Relaxed structures: CoPt2Ni

In CoPt2Ni, every Co atom was replaced by Fe or Rh. Each began in the structure of CoPt2Ni, and the atoms and the lattice relaxed within its symmetry.

CoPt2Ni (P3m1), spin-polarized, relaxed in r2SCAN (VASP):
{"group": "P3m1", "cell": {"a": 2.684, "c": 8.602}, "sites": [["Co", "1a", 0, 0, 0.6085], ["Ni", "1b", "1/3", "2/3", 0.3924], ["Pt", "1a", 0, 0, 0.1454], ["Pt", "1b", "1/3", "2/3", 0.8536]]}

FePt2Ni (P3m1), spin-polarized, relaxed in PBEsol (VASP):
{"group": "P3m1", "cell": {"a": 2.667, "c": 8.621}, "sites": [["Fe", "1a", 0, 0, 0.6103], ["Ni", "1b", "1/3", "2/3", 0.391], ["Pt", "1a", 0, 0, 0.1426], ["Pt", "1b", "1/3", "2/3", 0.8561]]}

RhPt2Ni (P3m1), spin-polarized, relaxed in r2SCAN (VASP):
{"group": "P3m1", "cell": {"a": 2.728, "c": 8.778}, "sites": [["Ni", "1b", "1/3", "2/3", 0.3808], ["Pt", "1a", 0, 0, 0.1446], ["Pt", "1b", "1/3", "2/3", 0.8673], ["Rh", "1a", 0, 0, 0.6073]]}

RhPt2Ni (P3m1), spin-polarized, relaxed in PBEsol (VASP):
{"group": "P3m1", "cell": {"a": 2.692, "c": 8.773}, "sites": [["Ni", "1b", "1/3", "2/3", 0.3813], ["Pt", "1a", 0, 0, 0.142], ["Pt", "1b", "1/3", "2/3", 0.8683], ["Rh", "1a", 0, 0, 0.6084]]}

RhPt2Ni (P3m1), held on the lattice of CoPt2Ni, spin-polarized, relaxed in r2SCAN (VASP):
{"group": "P3m1", "cell": {"a": 2.684, "c": 8.602}, "sites": [["Ni", "1b", "1/3", "2/3", 0.3811], ["Pt", "1a", 0, 0, 0.1438], ["Pt", "1b", "1/3", "2/3", 0.8683], ["Rh", "1a", 0, 0, 0.6068]]}

RhPt2Ni (P3m1), held on the lattice of CoPt2Ni, spin-polarized, relaxed in PBEsol (VASP):
{"group": "P3m1", "cell": {"a": 2.664, "c": 8.519}, "sites": [["Ni", "1b", "1/3", "2/3", 0.3808], ["Pt", "1a", 0, 0, 0.142], ["Pt", "1b", "1/3", "2/3", 0.8689], ["Rh", "1a", 0, 0, 0.6083]]}
